Relaxed structures: NbAs2

One point defect at a time was put into NbAs2: As-on-Nb antisite; Nb interstitial. The perfect cell has 36 atoms. Its lattice was held, and the atoms relaxed.

A neutral As-on-Nb antisite in NbAs2 (C2/m), 36-atom cell, relaxed in PBE (GPAW):
36
Lattice="0.843 5.1133 6.8477 0.843 -5.1133 6.8477 9.4308 0 0.0134" pbc="T T T"
As 3.461 0 0.669
As 0.919 0 1.391
As 1.588 -1.819 3.29
As 6.221 0 3.252
As 1.588 1.819 3.29
As 4.019 -1.69 3.634
As 8.631 0 3.639
As 4.019 1.69 3.634
Nb 4.839 -3.398 5.503
Nb 9.54 -1.661 5.473
Nb 4.798 0 5.53
Nb 9.54 1.661 5.473
Nb 4.839 3.398 5.503
As 2.147 -3.308 5.976
As 2.147 3.308 5.976
As 6.881 -1.706 6.14
As 2.148 0 6.11
As 6.881 1.706 6.14
As 8.906 -3.292 7.572
As 4.232 -1.705 7.587
As 8.936 0 7.57
As 4.232 1.705 7.587
As 8.906 3.292 7.572
Nb 6.263 -3.396 8.197
Nb 1.554 -1.668 8.201
Nb 6.278 0 8.189
Nb 1.554 1.668 8.201
Nb 6.263 3.396 8.197
As 7.112 -1.697 10.08
As 2.398 0 10.118
As 7.112 1.697 10.08
As 9.559 -1.657 10.51
As 4.864 0 10.477
As 9.559 1.657 10.51
Nb 10.454 0 12.487
As 7.717 0 12.999

A neutral Nb interstitial in NbAs2 (C2/m), 36-atom cell, relaxed in PBE (GPAW):
37
Lattice="0.843 5.1133 6.8477 0.843 -5.1133 6.8477 9.4308 0 0.0134" pbc="T T T"
As 3.323 0 0.607
Nb 0.584 0 1.281
Nb 3.203 0 3.035
As 1.336 -1.74 3.146
As 1.336 1.74 3.146
As 6.202 0 3.266
As 8.697 0 3.644
As 4.161 -2.026 3.783
As 4.161 2.026 3.783
Nb 9.531 -1.718 5.507
Nb 9.531 1.718 5.507
Nb 4.922 -3.479 5.569
Nb 4.884 0 5.555
Nb 4.922 3.479 5.569
As 2.146 0 6.022
As 2.151 -3.401 6.105
As 6.875 -1.706 6.144
As 6.875 1.706 6.144
As 2.151 3.401 6.105
As 8.944 0 7.55
As 8.922 -3.405 7.571
As 4.24 -1.714 7.577
As 4.24 1.714 7.577
As 8.922 3.405 7.571
Nb 1.535 -1.678 8.136
Nb 1.535 1.678 8.136
Nb 6.249 -3.397 8.235
Nb 6.274 0 8.179
Nb 6.249 3.397 8.235
As 2.392 0 10.039
As 7.147 -1.645 10.056
As 7.147 1.645 10.056
As 9.561 -1.657 10.47
As 4.875 0 10.465
As 9.561 1.657 10.47
Nb 10.419 0 12.341
As 7.767 0 13.033
